Relaxed structures: Zr5RhZn4

Films of Zr5RhZn4 with (110) faces were cut to different thicknesses. Each has the bulk's composition, and bare surfaces. The in-plane lattice was held at the bulk's, and all atoms relaxed.

The (110) surface of Zr5RhZn4 (P4/mmm), 4.7 Å film, relaxed in r2SCAN:
20
Lattice="16.3769 0 0 0 4.7148 0 0 0 15.3407" pbc="T T F"
Zr 0 2.357 6.381
Zr 3.209 2.357 6.379
Zr 13.167 2.357 6.379
Zr 6.596 2.357 6.488
Zr 9.781 2.357 6.488
Zn 1.612 0 6.602
Zn 4.842 0 6.591
Zn 11.535 0 6.591
Zn 14.765 0 6.602
Rh 8.188 0 6.786
Rh 8.188 2.357 8.555
Zn 1.612 2.357 8.738
Zn 4.842 2.357 8.75
Zn 11.535 2.357 8.75
Zn 14.765 2.357 8.738
Zr 6.596 0 8.853
Zr 9.781 0 8.853
Zr 0 0 8.96
Zr 3.209 0 8.962
Zr 13.167 0 8.962

The (110) surface of Zr5RhZn4 (P4/mmm), 4.7 Å film, relaxed in PBEsol:
20
Lattice="16.1671 0 0 0 4.6813 0 0 0 15.3407" pbc="T T F"
Zr 0 2.341 6.411
Zr 3.177 2.341 6.412
Zr 12.991 2.341 6.412
Zr 6.504 2.341 6.499
Zr 9.663 2.341 6.499
Zn 1.593 0 6.59
Zn 4.791 0 6.574
Zn 11.376 0 6.574
Zn 14.574 0 6.59
Rh 8.084 0 6.783
Rh 8.084 2.341 8.557
Zr 6.504 0 8.841
Zr 9.663 0 8.841
Zn 1.593 2.341 8.75
Zn 4.791 2.341 8.766
Zn 11.376 2.341 8.766
Zn 14.574 2.341 8.75
Zr 0 0 8.93
Zr 3.177 0 8.929
Zr 12.991 0 8.929

The (110) surface of Zr5RhZn4 (P4/mmm), 7.0 Å film, relaxed in r2SCAN:
30
Lattice="16.3769 0 0 0 4.7148 0 0 0 17.6813" pbc="T T F"
Zn 1.676 0 6.436
Zn 4.968 0 6.401
Zn 11.409 0 6.401
Zn 14.701 0 6.436
Zr 6.692 2.357 6.428
Zr 9.685 2.357 6.428
Zr 0 2.357 6.63
Zr 3.387 2.357 6.609
Zr 12.99 2.357 6.609
Rh 8.188 0 6.738
Zr 0 0 8.841
Zr 3.302 0 8.841
Zr 6.565 0 8.841
Zr 9.812 0 8.841
Zr 13.075 0 8.841
Zn 1.683 2.357 8.841
Zn 5.073 2.357 8.841
Rh 8.188 2.357 8.841
Zn 11.304 2.357 8.841
Zn 14.693 2.357 8.841
Rh 8.188 0 10.943
Zr 0 2.357 11.052
Zr 3.387 2.357 11.072
Zr 12.99 2.357 11.072
Zn 1.676 0 11.245
Zn 14.701 0 11.245
Zn 4.968 0 11.28
Zn 11.409 0 11.28
Zr 6.692 2.357 11.254
Zr 9.685 2.357 11.254

The (110) surface of Zr5RhZn4 (P4/mmm), 7.0 Å film, relaxed in PBEsol:
30
Lattice="16.1671 0 0 0 4.6813 0 0 0 17.6813" pbc="T T F"
Zn 1.66 0 6.448
Zn 4.92 0 6.403
Zn 11.247 0 6.403
Zn 14.507 0 6.448
Zr 6.619 2.341 6.446
Zr 9.548 2.341 6.446
Rh 8.084 0 6.731
Zr 0 2.341 6.667
Zr 3.362 2.341 6.68
Zr 12.805 2.341 6.68
Zr 0 0 8.841
Zr 3.277 0 8.841
Zr 6.48 0 8.841
Zr 9.687 0 8.841
Zr 12.89 0 8.841
Zn 1.659 2.341 8.841
Zn 5.054 2.341 8.841
Rh 8.084 2.341 8.841
Zn 11.113 2.341 8.841
Zn 14.508 2.341 8.841
Rh 8.084 0 10.95
Zr 0 2.341 11.014
Zr 3.362 2.341 11.001
Zr 12.805 2.341 11.001
Zn 1.66 0 11.234
Zn 14.507 0 11.234
Zr 6.619 2.341 11.235
Zr 9.548 2.341 11.235
Zn 4.92 0 11.279
Zn 11.247 0 11.279

The (110) surface of Zr5RhZn4 (P4/mmm), 9.4 Å film, relaxed in r2SCAN:
40
Lattice="16.3769 0 0 0 4.7148 0 0 0 20.022" pbc="T T F"
Zn 1.678 0 6.43
Zn 14.699 0 6.43
Zr 0 2.357 6.385
Zn 4.883 0 6.46
Zn 11.494 0 6.46
Zr 6.673 2.357 6.457
Zr 9.704 2.357 6.457
Zr 3.285 2.357 6.598
Zr 13.092 2.357 6.598
Rh 8.188 0 6.682
Zr 0 0 8.764
Zr 6.583 0 8.81
Zr 9.793 0 8.81
Zn 1.551 2.357 8.825
Zn 4.995 2.357 8.81
Zn 11.382 2.357 8.81
Zn 14.826 2.357 8.825
Zr 3.271 0 8.905
Zr 13.105 0 8.905
Rh 8.188 2.357 8.865
Zr 3.271 2.357 11.117
Zr 13.105 2.357 11.117
Zn 1.551 0 11.197
Zn 4.995 0 11.212
Rh 8.188 0 11.157
Zn 11.382 0 11.212
Zn 14.826 0 11.197
Zr 6.583 2.357 11.212
Zr 9.793 2.357 11.212
Zr 0 2.357 11.258
Rh 8.188 2.357 13.34
Zr 3.285 0 13.424
Zr 13.092 0 13.424
Zr 0 0 13.637
Zr 6.673 0 13.565
Zr 9.704 0 13.565
Zn 1.678 2.357 13.592
Zn 4.883 2.357 13.562
Zn 11.494 2.357 13.562
Zn 14.699 2.357 13.592

The (110) surface of Zr5RhZn4 (P4/mmm), 9.4 Å film, relaxed in PBEsol:
40
Lattice="16.1671 0 0 0 4.6813 0 0 0 20.022" pbc="T T F"
Zn 1.711 0 6.294
Zn 14.456 0 6.294
Zr 0 2.341 6.396
Zn 4.771 0 6.489
Zn 11.396 0 6.489
Zr 6.602 2.341 6.501
Zr 9.565 2.341 6.501
Rh 8.084 0 6.637
Zr 3.153 2.341 6.789
Zr 13.014 2.341 6.789
Zr 0 0 8.59
Zr 6.504 0 8.792
Zr 9.663 0 8.792
Zr 3.212 0 8.933
Zr 12.955 0 8.933
Zn 4.965 2.341 8.856
Rh 8.084 2.341 8.882
Zn 11.202 2.341 8.856
Zn 1.416 2.341 8.957
Zn 14.751 2.341 8.957
Zn 1.416 0 11.065
Rh 8.084 0 11.14
Zn 14.751 0 11.065
Zr 3.212 2.341 11.089
Zr 12.955 2.341 11.089
Zn 4.965 0 11.166
Zn 11.202 0 11.166
Zr 6.504 2.341 11.23
Zr 9.663 2.341 11.23
Zr 0 2.341 11.432
Zr 3.153 0 13.233
Zr 13.014 0 13.233
Rh 8.084 2.341 13.385
Zr 6.602 0 13.521
Zr 9.565 0 13.521
Zn 4.771 2.341 13.533
Zn 11.396 2.341 13.533
Zr 0 0 13.626
Zn 1.711 2.341 13.728
Zn 14.456 2.341 13.728
